Relaxed structures: Rh5Ni

In Rh5Ni, every Ni atom was replaced by Fe or Au. Each began in the structure of Rh5Ni, and the atoms and the lattice relaxed within its symmetry.

Rh5Ni (P4/mmm), relaxed in PBEsol (VASP):
{"group": "P4/mmm", "cell": {"a": 2.664, "c": 10.999}, "sites": [["Ni", "1a", 0, 0, 0], ["Rh", "1d", 0.5, 0.5, 0.5], ["Rh", "2g", 0, 0, 0.3275], ["Rh", "2h", 0.5, 0.5, 0.1567]]}

Rh5Au (P4/mmm), relaxed in PBEsol (VASP):
{"group": "P4/mmm", "cell": {"a": 2.704, "c": 11.558}, "sites": [["Au", "1a", 0, 0, 0], ["Rh", "1d", 0.5, 0.5, 0.5], ["Rh", "2g", 0, 0, 0.3371], ["Rh", "2h", 0.5, 0.5, 0.1803]]}

Rh5Au (P4/mmm), held on the lattice of Rh5Ni, relaxed in PBEsol (VASP):
{"group": "P4/mmm", "cell": {"a": 2.664, "c": 10.999}, "sites": [["Au", "1a", 0, 0, 0], ["Rh", "1d", 0.5, 0.5, 0.5], ["Rh", "2g", 0, 0, 0.3361], ["Rh", "2h", 0.5, 0.5, 0.1773]]}
